Relaxed structures: CuGaTe2

The crystal structure of CuGaTe2 was changed from I-42d to P4/mmm, R3m or I41/amd. The composition was held, and the atoms and the lattice relaxed within each structure's symmetry.

CuGaTe2 (R3m), relaxed in PBEsol:
{"group": "R3m", "cell": {"a": 4.249, "c": 20.651}, "sites": [["Cu", "3a", 0, 0, 0.9927], ["Ga", "3a", 0, 0, 0.5076], ["Te", "3a", 0, 0, 0.1177], ["Te", "3a", 0, 0, 0.632]]}

CuGaTe2 (I41/amd), unstable to distortion according to a learned potential, relaxed in PBEsol:
{"group": "I4_1/amd", "origin": 2, "cell": {"a": 5.603, "c": 11.148}, "sites": [["Cu", "4b", 0, 0.25, 0.375], ["Ga", "4a", 0, 0.25, 0.875], ["Te", "8e", 0, 0.25, 0.1342]]}
